Computed properties of Fe2Mn3Pt2Ni (Pmm2)

Fe2Mn3Pt2Ni was modelled from Fe2Co3Pt2Ni (Pmm2; itself made from CoFe by substitution) by replacing Co by Mn.

Method
Structure relaxed by r2SCAN in the program VASP. Relaxed separately: PBEsol (VASP).

Computing times, on virtual CPUs of a shared Intel Xeon server
Method | k-points | One run
r2SCAN (VASP) | 12×6×6 | not given
r2SCAN (GPAW) | 12×6×6 | 15 min on 8 CPUs
PBEsol (VASP) | 12×6×6 | not given
PBEsol+DMFT (w2dynamics) | 12×6×6 | not given
One run is the wall time to compute the 8-atom cell from scratch, at fixed geometry with those k-points, plus any analysis of its bands, orbitals and charges, which differs between methods. DMFT's k-points and times are for primitive cells, which can have fewer atoms, and one run covers its bands and all the iterations of its loop.

In a related crystal, the density of states at E_F still moved on a denser k-mesh. r2SCAN tends to overstate a metal's moments. The formation energy's elemental references include antiferromagnetic fcc Mn. The density of states is a broadened average over interpolated bands, and can be 20% or more from the value at the Fermi level itself. The spins were started parallel, and another order may lie lower.

Properties
Property | Method and value
Formation energy (eV/atom) | r2SCAN gives −0.215, PBEsol gives −0.010
Spin moment per atom (μB) | r2SCAN gives 2.34, PBEsol gives 1.62
Volume per atom (Å³) | r2SCAN gives 13.64, PBEsol gives 12.25
Density of states at E_F (states/eV per atom) | r2SCAN gives 0.63, PBEsol gives 1.05

It has no band gap in r2SCAN, and the states at the Fermi level are mainly Fe d, Mn d and Ni d. The machine-learned potential MACE-MPA-0 has no result, as it relaxes the crystal to another structure. Dynamical mean-field theory (PBEsol+DMFT in w2dynamics; U = 6.6 eV and J = 0.82 eV on Fe d; U = 6 eV and J = 0.76 eV on Mn d; U = 8.5 eV and J = 0.93 eV on Ni d) describes the paramagnet at 600 K. Such results depend on U and J. The paramagnet is a bad metal, in which d electrons of Fe and Mn scatter too strongly to form quasiparticles, so it has no mass enhancement. It has unscreened d moments of up to 3.7 μB.

Structure
{"space_group": "Pmm2 (No. 25)", "abc_angstrom": [2.967, 5.944, 6.186], "angles": [90, 90, 90], "sites": [["Fe", "2g", 0, 0.2304, 0.4868], ["Mn", "1d", 0.5, 0.5, 0.2589], ["Mn", "1d", 0.5, 0.5, 0.7339], ["Mn", "1c", 0.5, 0, 0.7458], ["Ni", "1c", 0.5, 0, 0.2795], ["Pt", "2g", 0, 0.2481, 0.0042]]}